Relaxed structures: ZrRu2Sn

In ZrRu2Sn, a fraction x of the Sn atoms was replaced by Ge. Every composition used one cell of 12 atoms with 3 of these sites, and the atoms and the lattice relaxed.

ZrRu2Sn (started in Fm-3m), relaxed in LDA (VASP):
{"group": "Immm", "cell": {"a": 4.499, "b": 4.5, "c": 6.362}, "sites": [["Ru", "4j", 0, 0.5, 0.25], ["Sn", "2c", 0, 0, 0.5], ["Zr", "2a", 0, 0, 0]]}

ZrRu2Sn (Fm-3m), relaxed in r2SCAN-L (VASP):
{"group": "Fm-3m", "cell": {"a": 6.462}, "sites": [["Ru", "8c", 0.25, 0.25, 0.25], ["Sn", "4b", 0, 0, 0.5], ["Zr", "4a", 0, 0, 0]]}

ZrRu2Sn (started in Fm-3m), relaxed in PBEsol (SIESTA):
{"group": "I4/mmm", "cell": {"a": 4.54, "c": 6.419}, "sites": [["Ru", "4d", 0, 0.5, 0.25], ["Sn", "2b", 0, 0, 0.5], ["Zr", "2a", 0, 0, 0]]}

Zr3Ru6Sn2Ge (Immm), relaxed in LDA (VASP):
{"group": "Immm", "cell": {"a": 4.458, "b": 6.309, "c": 13.371}, "sites": [["Ge", "2b", 0, 0.5, 0.5], ["Ru", "4g", 0, 0.2426, 0], ["Ru", "8l", 0, 0.254, 0.3363], ["Sn", "4j", 0, 0.5, 0.1665], ["Zr", "2c", 0, 0, 0.5], ["Zr", "4i", 0, 0, 0.1658]]}

Zr3Ru6Sn2Ge (Immm), relaxed in r2SCAN-L (VASP):
{"group": "Immm", "cell": {"a": 4.527, "b": 6.406, "c": 13.575}, "sites": [["Ge", "2b", 0, 0.5, 0.5], ["Ru", "4g", 0, 0.2429, 0], ["Ru", "8l", 0, 0.2538, 0.3362], ["Sn", "4j", 0, 0.5, 0.1665], ["Zr", "2c", 0, 0, 0.5], ["Zr", "4i", 0, 0, 0.1657]]}

Zr3Ru6Sn2Ge (Immm), relaxed in HSE06 (our DFT code):
{"group": "Immm", "cell": {"a": 4.487, "b": 6.349, "c": 13.455}, "sites": [["Ge", "2b", 0, 0.5, 0.5], ["Ru", "4g", 0, 0.2431, 0], ["Ru", "8l", 0, 0.2538, 0.3361], ["Sn", "4j", 0, 0.5, 0.1666], ["Zr", "2c", 0, 0, 0.5], ["Zr", "4i", 0, 0, 0.1655]]}

Zr3Ru6Sn2Ge (Immm), relaxed in PBEsol (SIESTA):
{"group": "Immm", "cell": {"a": 4.497, "b": 6.363, "c": 13.482}, "sites": [["Ge", "2b", 0, 0.5, 0.5], ["Ru", "4g", 0, 0.242, 0], ["Ru", "8l", 0, 0.2544, 0.3365], ["Sn", "4j", 0, 0.5, 0.1665], ["Zr", "2c", 0, 0, 0.5], ["Zr", "4i", 0, 0, 0.1659]]}

Zr3Ru6SnGe2 (Immm), relaxed in HSE06 (our DFT code):
{"group": "Immm", "cell": {"a": 4.443, "b": 6.287, "c": 13.323}, "sites": [["Ge", "4j", 0, 0.5, 0.3332], ["Ru", "4h", 0, 0.257, 0.5], ["Ru", "8l", 0, 0.2467, 0.169], ["Sn", "2d", 0, 0.5, 0], ["Zr", "2a", 0, 0, 0], ["Zr", "4i", 0, 0, 0.3323]]}

ZrRu2Ge (Fm-3m), relaxed in HSE06 (our DFT code):
{"group": "Fm-3m", "cell": {"a": 6.218}, "sites": [["Ge", "4b", 0, 0, 0.5], ["Ru", "8c", 0.25, 0.25, 0.25], ["Zr", "4a", 0, 0, 0]]}
